Relaxed structures: TaNb8

One point defect at a time was put into TaNb8: Nb vacancy (next to 8 Nb); N interstitial. The perfect cell has 27 atoms. Its lattice was held, and the atoms relaxed.

TaNb8 (I4/mmm), relaxed in r2SCAN+SOC:
{"group": "I4/mmm", "cell": {"a": 9.914, "c": 3.3}, "sites": [["Nb", "8h", 0.1671, 0.1671, 0.5], ["Nb", "8i", 0, 0.3324, 0], ["Ta", "2a", 0, 0, 0]]}

A neutral Nb vacancy (next to 8 Nb) in TaNb8 (I4/mmm), 27-atom cell, relaxed in r2SCAN:
{"group": "Imm2", "cell": {"a": 9.897, "b": 9.914, "c": 9.914}, "sites": [["Nb", "2a", 0, 0, 0.0072], ["Nb", "4c", 0.1592, 0.5, 0.1662], ["Nb", "4c", 0.1707, 0.5, 0.4966], ["Nb", "4d", 0, 0.3287, 0.3373], ["Nb", "4d", 0, 0.329, 0.9967], ["Nb", "4d", 0, 0.3409, 0.666], ["Nb", "8e", 0.1587, 0.1587, 0.5072], ["Nb", "8e", 0.1612, 0.1622, 0.827], ["Nb", "8e", 0.1704, 0.1708, 0.1665], ["Ta", "2a", 0, 0, 0.3238], ["Ta", "4c", 0.1713, 0.5, 0.8373]]}

A neutral Nb vacancy (next to 8 Nb) in TaNb8 (I4/mmm), 27-atom cell, relaxed in PBEsol:
{"group": "Imm2", "cell": {"a": 9.811, "b": 9.821, "c": 9.821}, "sites": [["Nb", "2a", 0, 0, 0.0062], ["Nb", "4c", 0.1601, 0.5, 0.1663], ["Nb", "4c", 0.1702, 0.5, 0.497], ["Nb", "4d", 0, 0.3293, 0.3368], ["Nb", "4d", 0, 0.3294, 0.9972], ["Nb", "4d", 0, 0.3396, 0.6661], ["Nb", "8e", 0.1594, 0.1596, 0.5068], ["Nb", "8e", 0.1615, 0.1622, 0.8274], ["Nb", "8e", 0.17, 0.1705, 0.1663], ["Ta", "2a", 0, 0, 0.3249], ["Ta", "4c", 0.1706, 0.5, 0.8369]]}

A neutral Nb vacancy (next to 8 Nb) in TaNb8 (I4/mmm), 27-atom cell, relaxed in r2SCAN+SOC:
{"group": "Imm2", "cell": {"a": 9.899, "b": 9.914, "c": 9.914}, "sites": [["Nb", "2a", 0, 0, 0.0071], ["Nb", "4c", 0.1594, 0.5, 0.1661], ["Nb", "4c", 0.1707, 0.5, 0.4966], ["Nb", "4d", 0, 0.3287, 0.3373], ["Nb", "4d", 0, 0.329, 0.9967], ["Nb", "4d", 0, 0.3408, 0.666], ["Nb", "8e", 0.1587, 0.1588, 0.5071], ["Nb", "8e", 0.1612, 0.1623, 0.8271], ["Nb", "8e", 0.1704, 0.1708, 0.1665], ["Ta", "2a", 0, 0, 0.3238], ["Ta", "4c", 0.1713, 0.5, 0.8373]]}

A neutral N interstitial in TaNb8 (I4/mmm), 27-atom cell, relaxed in r2SCAN:
{"group": "Imm2", "cell": {"a": 9.897, "b": 9.914, "c": 9.914}, "sites": [["N", "2a", 0, 0, 0.8391], ["Nb", "2a", 0, 0, 0.3383], ["Nb", "2a", 0, 0, 0.6344], ["Nb", "4c", 0.1644, 0.5, 0.1728], ["Nb", "4c", 0.1665, 0.5, 0.8385], ["Nb", "4d", 0, 0.3332, 0.3386], ["Nb", "4d", 0, 0.3347, 0.6731], ["Nb", "4d", 0, 0.3354, 0.0069], ["Nb", "8e", 0.1586, 0.1586, 0.8393], ["Nb", "8e", 0.1711, 0.172, 0.5019], ["Nb", "8e", 0.1713, 0.1713, 0.1768], ["Ta", "2a", 0, 0, 0.0425], ["Ta", "4c", 0.1636, 0.5, 0.507]]}

A neutral N interstitial in TaNb8 (I4/mmm), 27-atom cell, relaxed in PBEsol:
{"group": "Imm2", "cell": {"a": 9.811, "b": 9.821, "c": 9.821}, "sites": [["N", "2a", 0, 0, 0.8388], ["Nb", "2a", 0, 0, 0.3384], ["Nb", "2a", 0, 0, 0.634], ["Nb", "4c", 0.1644, 0.5, 0.1725], ["Nb", "4c", 0.1665, 0.5, 0.8387], ["Nb", "4d", 0, 0.3332, 0.3386], ["Nb", "4d", 0, 0.3348, 0.6729], ["Nb", "4d", 0, 0.3355, 0.007], ["Nb", "8e", 0.1589, 0.159, 0.8392], ["Nb", "8e", 0.171, 0.1717, 0.502], ["Nb", "8e", 0.1713, 0.1714, 0.1768], ["Ta", "2a", 0, 0, 0.043], ["Ta", "4c", 0.1638, 0.5, 0.507]]}

A neutral N interstitial in TaNb8 (I4/mmm), 27-atom cell, relaxed in r2SCAN+SOC:
{"group": "Imm2", "cell": {"a": 9.899, "b": 9.914, "c": 9.914}, "sites": [["N", "2a", 0, 0, 0.8393], ["Nb", "2a", 0, 0, 0.3382], ["Nb", "2a", 0, 0, 0.6345], ["Nb", "4c", 0.1645, 0.5, 0.1729], ["Nb", "4c", 0.1664, 0.5, 0.8384], ["Nb", "4d", 0, 0.3333, 0.3386], ["Nb", "4d", 0, 0.3347, 0.673], ["Nb", "4d", 0, 0.3354, 0.0069], ["Nb", "8e", 0.1587, 0.1586, 0.8394], ["Nb", "8e", 0.171, 0.172, 0.5019], ["Nb", "8e", 0.1714, 0.1713, 0.1767], ["Ta", "2a", 0, 0, 0.0425], ["Ta", "4c", 0.1636, 0.5, 0.507]]}
